Crystal record: Er2V17B3 (R-3m)

The starting structure is that of Ho2Fe17C3 (R-3m), with Ho replaced by Er, Fe replaced by V, and C replaced by B.

VASP relaxed the atoms and the lattice in PBE, with PBE PAW potentials (B, V_pv, Er_3), a 520 eV cutoff, Gaussian smearing of 0.1 eV and 4×4×4 k-points along the computed cell's own vectors. The spins are collinear and spin–orbit coupling is left out, so no moment has an orbital part. An atom's moment is the part within a sphere round it, so the atoms' moments needn't add up to the cell's.

Computing times, on virtual CPUs of a shared server
Method | k-points | Work | Runs | Total CPU time
PBE (VASP) | 4×4×4 | 1 cell of 22 atoms, relaxed | 3 | 2.4 h
A total includes any relaxation, mostly from another method's geometry, and further runs for band edges, spin states, other properties or references, whose cells and meshes can differ.

The 4f electrons of Er are frozen in the core, as in Er³⁺, so no computed moment includes theirs. By Hund's rules the free ion has 9 μB, from spin and orbit together, and a crystal's field can lower that. The PBE formation energy is against the pure elements, each relaxed by the same method, and has no fitted corrections. In a test on known compounds, such values lay typically 0.05 eV per atom from measured enthalpies, and over 0.18 in one case of ten.

The crystal is trigonal, R-3m (No. 166, hexagonal axes), with a = 9.056 Å, c = 13.501 Å. These and the sites are of the conventional cell, and the computed one has 22 atoms.

Element | Site | Position | Spin moment in PBE, without the 4f electrons of Er (μB)
B | 9e | 0, 1/2, 0 | 0.00
V | 9d | 0, 1/2, 1/2 | 0.00
V | 18f | 0, 0.2707, 0 | 0.00
V | 18h | 0.1626, 0.3252, 0.1780 | 0.00
V | 6c | 0, 0, 0.0989 | 0.00
Er | 6c | 0, 0, 0.3358 | 0.00

Net spin moment of the 22-atom cell, without the 4f electrons of Er: PBE gives 0.00 μB
Formation energy: PBE gives 0.031 eV/atom
Volume: PBE gives 14.53 Å³ per atom

In PBE the state given has no atom with a moment of 0.1 μB or more, and no gap or one of under 0.1 eV. Its spins started with sizes of 2.5 μB on V. The crystal was relaxed from a start with parallel spins. No antiparallel start was tried, and one might keep its moments. The relaxation kept the symmetry of the atoms and their starting spins. Any distortions of under 0.02 Å were then averaged out.

As the formation energy is positive, the crystal is unstable against its elements in this method.